Relaxed structures: SiC

Biaxial strain was applied to SiC in the (0001) plane. Positive strain is tensile. The atoms and the rest of the lattice relaxed, so that the only stress is the imposed one.

SiC (P3m1), -2.25% biaxial strain in the (0001) plane, relaxed in r2SCAN:
{"group": "P3m1", "cell": {"a": 3.009, "c": 91.031}, "sites": [["C", "1a", 0, 0, 0.0208], ["C", "1a", 0, 0, 0.1041], ["C", "1a", 0, 0, 0.1875], ["C", "1a", 0, 0, 0.2708], ["C", "1a", 0, 0, 0.3541], ["C", "1a", 0, 0, 0.4375], ["C", "1a", 0, 0, 0.5207], ["C", "1a", 0, 0, 0.5763], ["C", "1a", 0, 0, 0.6874], ["C", "1a", 0, 0, 0.743], ["C", "1a", 0, 0, 0.8541], ["C", "1a", 0, 0, 0.9096], ["C", "1b", "1/3", "2/3", 0.0485], ["C", "1b", "1/3", "2/3", 0.1596], ["C", "1b", "1/3", "2/3", 0.2152], ["C", "1b", "1/3", "2/3", 0.3263], ["C", "1b", "1/3", "2/3", 0.3819], ["C", "1b", "1/3", "2/3", 0.493], ["C", "1b", "1/3", "2/3", 0.6041], ["C", "1b", "1/3", "2/3", 0.6596], ["C", "1b", "1/3", "2/3", 0.7707], ["C", "1b", "1/3", "2/3", 0.8263], ["C", "1b", "1/3", "2/3", 0.9374], ["C", "1b", "1/3", "2/3", 0.993], ["C", "1c", "2/3", "1/3", 0.0763], ["C", "1c", "2/3", "1/3", 0.1319], ["C", "1c", "2/3", "1/3", 0.243], ["C", "1c", "2/3", "1/3", 0.2985], ["C", "1c", "2/3", "1/3", 0.4096], ["C", "1c", "2/3", "1/3", 0.4652], ["C", "1c", "2/3", "1/3", 0.5486], ["C", "1c", "2/3", "1/3", 0.6319], ["C", "1c", "2/3", "1/3", 0.7152], ["C", "1c", "2/3", "1/3", 0.7986], ["C", "1c", "2/3", "1/3", 0.8819], ["C", "1c", "2/3", "1/3", 0.9652], ["Si", "1a", 0, 0, 0.0001], ["Si", "1a", 0, 0, 0.0834], ["Si", "1a", 0, 0, 0.1668], ["Si", "1a", 0, 0, 0.2501], ["Si", "1a", 0, 0, 0.3334], ["Si", "1a", 0, 0, 0.4168], ["Si", "1a", 0, 0, 0.5001], ["Si", "1a", 0, 0, 0.5556], ["Si", "1a", 0, 0, 0.6667], ["Si", "1a", 0, 0, 0.7223], ["Si", "1a", 0, 0, 0.8334], ["Si", "1a", 0, 0, 0.889], ["Si", "1b", "1/3", "2/3", 0.0279], ["Si", "1b", "1/3", "2/3", 0.139], ["Si", "1b", "1/3", "2/3", 0.1945], ["Si", "1b", "1/3", "2/3", 0.3056], ["Si", "1b", "1/3", "2/3", 0.3612], ["Si", "1b", "1/3", "2/3", 0.4723], ["Si", "1b", "1/3", "2/3", 0.5834], ["Si", "1b", "1/3", "2/3", 0.639], ["Si", "1b", "1/3", "2/3", 0.75], ["Si", "1b", "1/3", "2/3", 0.8056], ["Si", "1b", "1/3", "2/3", 0.9167], ["Si", "1b", "1/3", "2/3", 0.9723], ["Si", "1c", "2/3", "1/3", 0.0556], ["Si", "1c", "2/3", "1/3", 0.1112], ["Si", "1c", "2/3", "1/3", 0.2223], ["Si", "1c", "2/3", "1/3", 0.2779], ["Si", "1c", "2/3", "1/3", 0.389], ["Si", "1c", "2/3", "1/3", 0.4445], ["Si", "1c", "2/3", "1/3", 0.5278], ["Si", "1c", "2/3", "1/3", 0.6112], ["Si", "1c", "2/3", "1/3", 0.6945], ["Si", "1c", "2/3", "1/3", 0.7778], ["Si", "1c", "2/3", "1/3", 0.8612], ["Si", "1c", "2/3", "1/3", 0.9445]]}

SiC (P3m1), -2.25% biaxial strain in the (0001) plane, relaxed in r2SCAN+D3(BJ):
{"group": "P3m1", "cell": {"a": 3.0, "c": 90.711}, "sites": [["C", "1a", 0, 0, 0.0208], ["C", "1a", 0, 0, 0.1041], ["C", "1a", 0, 0, 0.1875], ["C", "1a", 0, 0, 0.2708], ["C", "1a", 0, 0, 0.3541], ["C", "1a", 0, 0, 0.4375], ["C", "1a", 0, 0, 0.5207], ["C", "1a", 0, 0, 0.5763], ["C", "1a", 0, 0, 0.6874], ["C", "1a", 0, 0, 0.743], ["C", "1a", 0, 0, 0.8541], ["C", "1a", 0, 0, 0.9096], ["C", "1b", "1/3", "2/3", 0.0485], ["C", "1b", "1/3", "2/3", 0.1596], ["C", "1b", "1/3", "2/3", 0.2152], ["C", "1b", "1/3", "2/3", 0.3263], ["C", "1b", "1/3", "2/3", 0.3819], ["C", "1b", "1/3", "2/3", 0.493], ["C", "1b", "1/3", "2/3", 0.6041], ["C", "1b", "1/3", "2/3", 0.6596], ["C", "1b", "1/3", "2/3", 0.7707], ["C", "1b", "1/3", "2/3", 0.8263], ["C", "1b", "1/3", "2/3", 0.9374], ["C", "1b", "1/3", "2/3", 0.993], ["C", "1c", "2/3", "1/3", 0.0763], ["C", "1c", "2/3", "1/3", 0.1319], ["C", "1c", "2/3", "1/3", 0.243], ["C", "1c", "2/3", "1/3", 0.2985], ["C", "1c", "2/3", "1/3", 0.4096], ["C", "1c", "2/3", "1/3", 0.4652], ["C", "1c", "2/3", "1/3", 0.5486], ["C", "1c", "2/3", "1/3", 0.6319], ["C", "1c", "2/3", "1/3", 0.7152], ["C", "1c", "2/3", "1/3", 0.7986], ["C", "1c", "2/3", "1/3", 0.8819], ["C", "1c", "2/3", "1/3", 0.9652], ["Si", "1a", 0, 0, 0.0001], ["Si", "1a", 0, 0, 0.0834], ["Si", "1a", 0, 0, 0.1668], ["Si", "1a", 0, 0, 0.2501], ["Si", "1a", 0, 0, 0.3334], ["Si", "1a", 0, 0, 0.4167], ["Si", "1a", 0, 0, 0.5], ["Si", "1a", 0, 0, 0.5556], ["Si", "1a", 0, 0, 0.6667], ["Si", "1a", 0, 0, 0.7223], ["Si", "1a", 0, 0, 0.8334], ["Si", "1a", 0, 0, 0.889], ["Si", "1b", "1/3", "2/3", 0.0279], ["Si", "1b", "1/3", "2/3", 0.139], ["Si", "1b", "1/3", "2/3", 0.1945], ["Si", "1b", "1/3", "2/3", 0.3056], ["Si", "1b", "1/3", "2/3", 0.3612], ["Si", "1b", "1/3", "2/3", 0.4723], ["Si", "1b", "1/3", "2/3", 0.5834], ["Si", "1b", "1/3", "2/3", 0.639], ["Si", "1b", "1/3", "2/3", 0.75], ["Si", "1b", "1/3", "2/3", 0.8056], ["Si", "1b", "1/3", "2/3", 0.9167], ["Si", "1b", "1/3", "2/3", 0.9723], ["Si", "1c", "2/3", "1/3", 0.0556], ["Si", "1c", "2/3", "1/3", 0.1112], ["Si", "1c", "2/3", "1/3", 0.2223], ["Si", "1c", "2/3", "1/3", 0.2779], ["Si", "1c", "2/3", "1/3", 0.389], ["Si", "1c", "2/3", "1/3", 0.4445], ["Si", "1c", "2/3", "1/3", 0.5278], ["Si", "1c", "2/3", "1/3", 0.6112], ["Si", "1c", "2/3", "1/3", 0.6945], ["Si", "1c", "2/3", "1/3", 0.7778], ["Si", "1c", "2/3", "1/3", 0.8612], ["Si", "1c", "2/3", "1/3", 0.9445]]}

SiC (P3m1), -2.25% biaxial strain in the (0001) plane, other dimensions held, relaxed in HSE06:
{"group": "P3m1", "cell": {"a": 3.004, "c": 90.467}, "sites": [["C", "1a", 0, 0, 0.0208], ["C", "1a", 0, 0, 0.1042], ["C", "1a", 0, 0, 0.1875], ["C", "1a", 0, 0, 0.2708], ["C", "1a", 0, 0, 0.3542], ["C", "1a", 0, 0, 0.4375], ["C", "1a", 0, 0, 0.5207], ["C", "1a", 0, 0, 0.5763], ["C", "1a", 0, 0, 0.6874], ["C", "1a", 0, 0, 0.743], ["C", "1a", 0, 0, 0.8541], ["C", "1a", 0, 0, 0.9096], ["C", "1b", "1/3", "2/3", 0.0486], ["C", "1b", "1/3", "2/3", 0.1596], ["C", "1b", "1/3", "2/3", 0.2152], ["C", "1b", "1/3", "2/3", 0.3263], ["C", "1b", "1/3", "2/3", 0.3819], ["C", "1b", "1/3", "2/3", 0.493], ["C", "1b", "1/3", "2/3", 0.6041], ["C", "1b", "1/3", "2/3", 0.6596], ["C", "1b", "1/3", "2/3", 0.7707], ["C", "1b", "1/3", "2/3", 0.8263], ["C", "1b", "1/3", "2/3", 0.9374], ["C", "1b", "1/3", "2/3", 0.993], ["C", "1c", "2/3", "1/3", 0.0763], ["C", "1c", "2/3", "1/3", 0.1319], ["C", "1c", "2/3", "1/3", 0.243], ["C", "1c", "2/3", "1/3", 0.2986], ["C", "1c", "2/3", "1/3", 0.4096], ["C", "1c", "2/3", "1/3", 0.4652], ["C", "1c", "2/3", "1/3", 0.5486], ["C", "1c", "2/3", "1/3", 0.6319], ["C", "1c", "2/3", "1/3", 0.7152], ["C", "1c", "2/3", "1/3", 0.7986], ["C", "1c", "2/3", "1/3", 0.8819], ["C", "1c", "2/3", "1/3", 0.9652], ["Si", "1a", 0, 0, 0.0001], ["Si", "1a", 0, 0, 0.0834], ["Si", "1a", 0, 0, 0.1667], ["Si", "1a", 0, 0, 0.2501], ["Si", "1a", 0, 0, 0.3334], ["Si", "1a", 0, 0, 0.4167], ["Si", "1a", 0, 0, 0.5], ["Si", "1a", 0, 0, 0.5556], ["Si", "1a", 0, 0, 0.6667], ["Si", "1a", 0, 0, 0.7223], ["Si", "1a", 0, 0, 0.8334], ["Si", "1a", 0, 0, 0.8889], ["Si", "1b", "1/3", "2/3", 0.0279], ["Si", "1b", "1/3", "2/3", 0.1389], ["Si", "1b", "1/3", "2/3", 0.1945], ["Si", "1b", "1/3", "2/3", 0.3056], ["Si", "1b", "1/3", "2/3", 0.3612], ["Si", "1b", "1/3", "2/3", 0.4723], ["Si", "1b", "1/3", "2/3", 0.5834], ["Si", "1b", "1/3", "2/3", 0.6389], ["Si", "1b", "1/3", "2/3", 0.75], ["Si", "1b", "1/3", "2/3", 0.8056], ["Si", "1b", "1/3", "2/3", 0.9167], ["Si", "1b", "1/3", "2/3", 0.9723], ["Si", "1c", "2/3", "1/3", 0.0556], ["Si", "1c", "2/3", "1/3", 0.1112], ["Si", "1c", "2/3", "1/3", 0.2223], ["Si", "1c", "2/3", "1/3", 0.2779], ["Si", "1c", "2/3", "1/3", 0.3889], ["Si", "1c", "2/3", "1/3", 0.4445], ["Si", "1c", "2/3", "1/3", 0.5278], ["Si", "1c", "2/3", "1/3", 0.6112], ["Si", "1c", "2/3", "1/3", 0.6945], ["Si", "1c", "2/3", "1/3", 0.7778], ["Si", "1c", "2/3", "1/3", 0.8612], ["Si", "1c", "2/3", "1/3", 0.9445]]}

SiC (P3m1), -2.25% biaxial strain in the (0001) plane, other dimensions held, relaxed in PBEsol:
{"group": "P3m1", "cell": {"a": 3.01, "c": 90.637}, "sites": [["C", "1a", 0, 0, 0.0208], ["C", "1a", 0, 0, 0.1041], ["C", "1a", 0, 0, 0.1875], ["C", "1a", 0, 0, 0.2708], ["C", "1a", 0, 0, 0.3542], ["C", "1a", 0, 0, 0.4375], ["C", "1a", 0, 0, 0.5207], ["C", "1a", 0, 0, 0.5763], ["C", "1a", 0, 0, 0.6874], ["C", "1a", 0, 0, 0.743], ["C", "1a", 0, 0, 0.8541], ["C", "1a", 0, 0, 0.9096], ["C", "1b", "1/3", "2/3", 0.0486], ["C", "1b", "1/3", "2/3", 0.1596], ["C", "1b", "1/3", "2/3", 0.2152], ["C", "1b", "1/3", "2/3", 0.3263], ["C", "1b", "1/3", "2/3", 0.3819], ["C", "1b", "1/3", "2/3", 0.493], ["C", "1b", "1/3", "2/3", 0.6041], ["C", "1b", "1/3", "2/3", 0.6596], ["C", "1b", "1/3", "2/3", 0.7707], ["C", "1b", "1/3", "2/3", 0.8263], ["C", "1b", "1/3", "2/3", 0.9374], ["C", "1b", "1/3", "2/3", 0.993], ["C", "1c", "2/3", "1/3", 0.0763], ["C", "1c", "2/3", "1/3", 0.1319], ["C", "1c", "2/3", "1/3", 0.243], ["C", "1c", "2/3", "1/3", 0.2986], ["C", "1c", "2/3", "1/3", 0.4096], ["C", "1c", "2/3", "1/3", 0.4652], ["C", "1c", "2/3", "1/3", 0.5486], ["C", "1c", "2/3", "1/3", 0.6319], ["C", "1c", "2/3", "1/3", 0.7152], ["C", "1c", "2/3", "1/3", 0.7986], ["C", "1c", "2/3", "1/3", 0.8819], ["C", "1c", "2/3", "1/3", 0.9652], ["Si", "1a", 0, 0, 0.0001], ["Si", "1a", 0, 0, 0.0834], ["Si", "1a", 0, 0, 0.1667], ["Si", "1a", 0, 0, 0.2501], ["Si", "1a", 0, 0, 0.3334], ["Si", "1a", 0, 0, 0.4167], ["Si", "1a", 0, 0, 0.5], ["Si", "1a", 0, 0, 0.5556], ["Si", "1a", 0, 0, 0.6667], ["Si", "1a", 0, 0, 0.7223], ["Si", "1a", 0, 0, 0.8334], ["Si", "1a", 0, 0, 0.889], ["Si", "1b", "1/3", "2/3", 0.0279], ["Si", "1b", "1/3", "2/3", 0.1389], ["Si", "1b", "1/3", "2/3", 0.1945], ["Si", "1b", "1/3", "2/3", 0.3056], ["Si", "1b", "1/3", "2/3", 0.3612], ["Si", "1b", "1/3", "2/3", 0.4723], ["Si", "1b", "1/3", "2/3", 0.5834], ["Si", "1b", "1/3", "2/3", 0.639], ["Si", "1b", "1/3", "2/3", 0.75], ["Si", "1b", "1/3", "2/3", 0.8056], ["Si", "1b", "1/3", "2/3", 0.9167], ["Si", "1b", "1/3", "2/3", 0.9723], ["Si", "1c", "2/3", "1/3", 0.0556], ["Si", "1c", "2/3", "1/3", 0.1112], ["Si", "1c", "2/3", "1/3", 0.2223], ["Si", "1c", "2/3", "1/3", 0.2779], ["Si", "1c", "2/3", "1/3", 0.3889], ["Si", "1c", "2/3", "1/3", 0.4445], ["Si", "1c", "2/3", "1/3", 0.5278], ["Si", "1c", "2/3", "1/3", 0.6112], ["Si", "1c", "2/3", "1/3", 0.6945], ["Si", "1c", "2/3", "1/3", 0.7778], ["Si", "1c", "2/3", "1/3", 0.8612], ["Si", "1c", "2/3", "1/3", 0.9445]]}

SiC (P3m1), -2.25% biaxial strain in the (0001) plane, other dimensions held, relaxed in r2SCAN:
{"group": "P3m1", "cell": {"a": 3.009, "c": 90.639}, "sites": [["C", "1a", 0, 0, 0.0208], ["C", "1a", 0, 0, 0.1042], ["C", "1a", 0, 0, 0.1875], ["C", "1a", 0, 0, 0.2708], ["C", "1a", 0, 0, 0.3542], ["C", "1a", 0, 0, 0.4375], ["C", "1a", 0, 0, 0.5207], ["C", "1a", 0, 0, 0.5763], ["C", "1a", 0, 0, 0.6874], ["C", "1a", 0, 0, 0.743], ["C", "1a", 0, 0, 0.8541], ["C", "1a", 0, 0, 0.9097], ["C", "1b", "1/3", "2/3", 0.0486], ["C", "1b", "1/3", "2/3", 0.1596], ["C", "1b", "1/3", "2/3", 0.2152], ["C", "1b", "1/3", "2/3", 0.3263], ["C", "1b", "1/3", "2/3", 0.3819], ["C", "1b", "1/3", "2/3", 0.493], ["C", "1b", "1/3", "2/3", 0.6041], ["C", "1b", "1/3", "2/3", 0.6597], ["C", "1b", "1/3", "2/3", 0.7707], ["C", "1b", "1/3", "2/3", 0.8263], ["C", "1b", "1/3", "2/3", 0.9374], ["C", "1b", "1/3", "2/3", 0.993], ["C", "1c", "2/3", "1/3", 0.0763], ["C", "1c", "2/3", "1/3", 0.1319], ["C", "1c", "2/3", "1/3", 0.243], ["C", "1c", "2/3", "1/3", 0.2986], ["C", "1c", "2/3", "1/3", 0.4096], ["C", "1c", "2/3", "1/3", 0.4652], ["C", "1c", "2/3", "1/3", 0.5486], ["C", "1c", "2/3", "1/3", 0.6319], ["C", "1c", "2/3", "1/3", 0.7153], ["C", "1c", "2/3", "1/3", 0.7986], ["C", "1c", "2/3", "1/3", 0.8819], ["C", "1c", "2/3", "1/3", 0.9652], ["Si", "1a", 0, 0, 0.0001], ["Si", "1a", 0, 0, 0.0834], ["Si", "1a", 0, 0, 0.1667], ["Si", "1a", 0, 0, 0.2501], ["Si", "1a", 0, 0, 0.3334], ["Si", "1a", 0, 0, 0.4167], ["Si", "1a", 0, 0, 0.5], ["Si", "1a", 0, 0, 0.5556], ["Si", "1a", 0, 0, 0.6667], ["Si", "1a", 0, 0, 0.7223], ["Si", "1a", 0, 0, 0.8334], ["Si", "1a", 0, 0, 0.8889], ["Si", "1b", "1/3", "2/3", 0.0279], ["Si", "1b", "1/3", "2/3", 0.1389], ["Si", "1b", "1/3", "2/3", 0.1945], ["Si", "1b", "1/3", "2/3", 0.3056], ["Si", "1b", "1/3", "2/3", 0.3612], ["Si", "1b", "1/3", "2/3", 0.4723], ["Si", "1b", "1/3", "2/3", 0.5834], ["Si", "1b", "1/3", "2/3", 0.6389], ["Si", "1b", "1/3", "2/3", 0.75], ["Si", "1b", "1/3", "2/3", 0.8056], ["Si", "1b", "1/3", "2/3", 0.9167], ["Si", "1b", "1/3", "2/3", 0.9723], ["Si", "1c", "2/3", "1/3", 0.0556], ["Si", "1c", "2/3", "1/3", 0.1112], ["Si", "1c", "2/3", "1/3", 0.2223], ["Si", "1c", "2/3", "1/3", 0.2779], ["Si", "1c", "2/3", "1/3", 0.3889], ["Si", "1c", "2/3", "1/3", 0.4445], ["Si", "1c", "2/3", "1/3", 0.5278], ["Si", "1c", "2/3", "1/3", 0.6112], ["Si", "1c", "2/3", "1/3", 0.6945], ["Si", "1c", "2/3", "1/3", 0.7778], ["Si", "1c", "2/3", "1/3", 0.8612], ["Si", "1c", "2/3", "1/3", 0.9445]]}

SiC (P3m1), -2.25% biaxial strain in the (0001) plane, other dimensions held, relaxed in r2SCAN+D3(BJ):
{"group": "P3m1", "cell": {"a": 3.0, "c": 90.342}, "sites": [["C", "1a", 0, 0, 0.0208], ["C", "1a", 0, 0, 0.1042], ["C", "1a", 0, 0, 0.1875], ["C", "1a", 0, 0, 0.2708], ["C", "1a", 0, 0, 0.3542], ["C", "1a", 0, 0, 0.4375], ["C", "1a", 0, 0, 0.5207], ["C", "1a", 0, 0, 0.5763], ["C", "1a", 0, 0, 0.6874], ["C", "1a", 0, 0, 0.743], ["C", "1a", 0, 0, 0.8541], ["C", "1a", 0, 0, 0.9096], ["C", "1b", "1/3", "2/3", 0.0486], ["C", "1b", "1/3", "2/3", 0.1596], ["C", "1b", "1/3", "2/3", 0.2152], ["C", "1b", "1/3", "2/3", 0.3263], ["C", "1b", "1/3", "2/3", 0.3819], ["C", "1b", "1/3", "2/3", 0.493], ["C", "1b", "1/3", "2/3", 0.6041], ["C", "1b", "1/3", "2/3", 0.6596], ["C", "1b", "1/3", "2/3", 0.7707], ["C", "1b", "1/3", "2/3", 0.8263], ["C", "1b", "1/3", "2/3", 0.9374], ["C", "1b", "1/3", "2/3", 0.993], ["C", "1c", "2/3", "1/3", 0.0763], ["C", "1c", "2/3", "1/3", 0.1319], ["C", "1c", "2/3", "1/3", 0.243], ["C", "1c", "2/3", "1/3", 0.2986], ["C", "1c", "2/3", "1/3", 0.4096], ["C", "1c", "2/3", "1/3", 0.4652], ["C", "1c", "2/3", "1/3", 0.5486], ["C", "1c", "2/3", "1/3", 0.6319], ["C", "1c", "2/3", "1/3", 0.7152], ["C", "1c", "2/3", "1/3", 0.7986], ["C", "1c", "2/3", "1/3", 0.8819], ["C", "1c", "2/3", "1/3", 0.9652], ["Si", "1a", 0, 0, 0.0001], ["Si", "1a", 0, 0, 0.0834], ["Si", "1a", 0, 0, 0.1667], ["Si", "1a", 0, 0, 0.2501], ["Si", "1a", 0, 0, 0.3334], ["Si", "1a", 0, 0, 0.4167], ["Si", "1a", 0, 0, 0.5], ["Si", "1a", 0, 0, 0.5556], ["Si", "1a", 0, 0, 0.6667], ["Si", "1a", 0, 0, 0.7223], ["Si", "1a", 0, 0, 0.8334], ["Si", "1a", 0, 0, 0.889], ["Si", "1b", "1/3", "2/3", 0.0279], ["Si", "1b", "1/3", "2/3", 0.1389], ["Si", "1b", "1/3", "2/3", 0.1945], ["Si", "1b", "1/3", "2/3", 0.3056], ["Si", "1b", "1/3", "2/3", 0.3612], ["Si", "1b", "1/3", "2/3", 0.4723], ["Si", "1b", "1/3", "2/3", 0.5834], ["Si", "1b", "1/3", "2/3", 0.639], ["Si", "1b", "1/3", "2/3", 0.75], ["Si", "1b", "1/3", "2/3", 0.8056], ["Si", "1b", "1/3", "2/3", 0.9167], ["Si", "1b", "1/3", "2/3", 0.9723], ["Si", "1c", "2/3", "1/3", 0.0556], ["Si", "1c", "2/3", "1/3", 0.1112], ["Si", "1c", "2/3", "1/3", 0.2223], ["Si", "1c", "2/3", "1/3", 0.2779], ["Si", "1c", "2/3", "1/3", 0.389], ["Si", "1c", "2/3", "1/3", 0.4445], ["Si", "1c", "2/3", "1/3", 0.5278], ["Si", "1c", "2/3", "1/3", 0.6112], ["Si", "1c", "2/3", "1/3", 0.6945], ["Si", "1c", "2/3", "1/3", 0.7778], ["Si", "1c", "2/3", "1/3", 0.8612], ["Si", "1c", "2/3", "1/3", 0.9445]]}
